Relaxed structures: Ga6N2PAs3

One point defect at a time was put into Ga6N2PAs3: Ga vacancy (site 5 of 6); O interstitial. The perfect cell has 24 atoms. Its lattice was held, and the atoms relaxed.

A neutral Ga vacancy (site 5 of 6) in Ga6N2PAs3 (P1), 24-atom cell, relaxed in r2SCAN (doubtful: the result may have an error that comes from the set-up or the analysis):
23
Lattice="0 -7.4269 0 -2.1584 -3.7134 6.0699 -7.4441 1.8567 -6.031" pbc="T T T"
Ga -8.518 -0.012 -2.987
Ga -8.532 -3.7 -2.877
P -6.313 -3.686 -2.228
P -6.327 -0.028 -2.227
Ga -2.804 -5.573 -1.807
Ga -5.956 -5.57 -0.823
Ga -5.974 -1.858 -0.709
N -4.037 -5.576 -0.289
Ga -9.125 -5.492 0.031
Ga -9.14 -1.933 0.108
N -4.24 -1.854 0.091
Ga -3.697 -7.493 0.697
N -7.319 -5.573 0.702
Ga -3.692 -3.642 0.695
N -7.342 -1.855 0.799
As -1.415 -7.402 1.621
As -1.394 -3.736 1.579
Ga -7.126 -7.395 1.801
Ga -7.114 -3.748 1.814
As -4.952 -7.082 2.796
As -4.94 -4.063 2.797
As -2.553 -9.298 4.904
As -2.762 -5.55 4.864

A neutral Ga vacancy (site 5 of 6) in Ga6N2PAs3 (P1), 24-atom cell, relaxed in PBEsol (doubtful: the result may have an error that comes from the set-up or the analysis):
23
Lattice="-0.0001 -7.3998 0 -2.1553 -3.6999 6.0624 -7.4396 1.8499 -6.0257" pbc="T T T"
Ga -8.52 -0.014 -2.982
Ga -8.553 -3.687 -2.857
P -6.321 -3.673 -2.239
P -6.321 -0.028 -2.237
Ga -2.82 -5.55 -1.817
Ga -5.952 -5.549 -0.826
Ga -5.966 -1.852 -0.722
N -4.041 -5.552 -0.283
Ga -9.095 -5.457 0.019
Ga -9.113 -1.942 0.103
N -4.231 -1.849 0.071
Ga -3.711 -7.462 0.692
N -7.295 -5.545 0.702
Ga -3.701 -3.635 0.687
N -7.317 -1.856 0.799
As -1.418 -7.37 1.599
As -1.391 -3.728 1.554
Ga -7.102 -7.37 1.799
Ga -7.077 -3.732 1.814
As -4.925 -7.031 2.827
As -4.901 -4.071 2.832
As -2.564 -9.266 4.916
As -2.836 -5.528 4.857

A neutral O interstitial in Ga6N2PAs3 (P1), 24-atom cell, relaxed in r2SCAN:
25
Lattice="0 -7.4269 0 -2.1584 -3.7134 6.0699 -7.4441 1.8567 -6.031" pbc="T T T"
O -6.268 0.122 -3.522
P -6.324 -3.739 -2.258
P -6.659 -7.427 -1.988
Ga -2.837 -5.557 -1.676
Ga -2.747 -1.881 -1.694
Ga -5.977 -5.581 -0.769
Ga -5.929 -1.869 -0.826
N -4.077 -5.564 -0.152
N -4.025 -1.874 -0.185
Ga -9.171 -5.519 0.244
Ga -9.151 -1.906 0.229
N -7.281 -5.577 0.738
N -7.245 -1.838 0.684
Ga -3.626 -7.432 0.783
Ga -3.621 -3.717 0.797
Ga -6.942 -3.707 1.541
As -1.402 -7.488 1.739
Ga -7.133 -7.44 1.795
As -1.403 -3.669 1.763
As -4.994 -7.437 2.828
As -4.991 -3.714 2.871
Ga -1.117 -5.588 3.091
Ga -1.423 -9.287 3.274
As -2.513 -5.573 4.96
As -2.694 -9.283 5.187

A neutral O interstitial in Ga6N2PAs3 (P1), 24-atom cell, relaxed in PBEsol:
25
Lattice="-0.0001 -7.3998 0 -2.1553 -3.6999 6.0624 -7.4396 1.8499 -6.0257" pbc="T T T"
O -6.287 0.121 -3.548
P -6.32 -3.727 -2.273
P -6.675 -7.4 -2.003
Ga -2.848 -5.531 -1.668
Ga -2.752 -1.878 -1.679
Ga -5.978 -5.559 -0.779
Ga -5.927 -1.866 -0.839
N -4.034 -1.867 -0.185
N -4.086 -5.545 -0.15
Ga -9.114 -1.916 0.24
Ga -9.136 -5.484 0.261
N -7.254 -5.558 0.744
N -7.217 -1.831 0.687
Ga -3.629 -7.406 0.758
Ga -3.629 -3.704 0.775
Ga -6.91 -3.692 1.551
As -1.401 -7.479 1.718
As -1.406 -3.635 1.747
Ga -7.115 -7.413 1.784
As -4.971 -7.408 2.826
As -4.953 -3.7 2.882
Ga -1.119 -5.567 3.068
Ga -1.464 -9.248 3.303
As -2.511 -5.555 4.945
As -2.716 -9.248 5.237
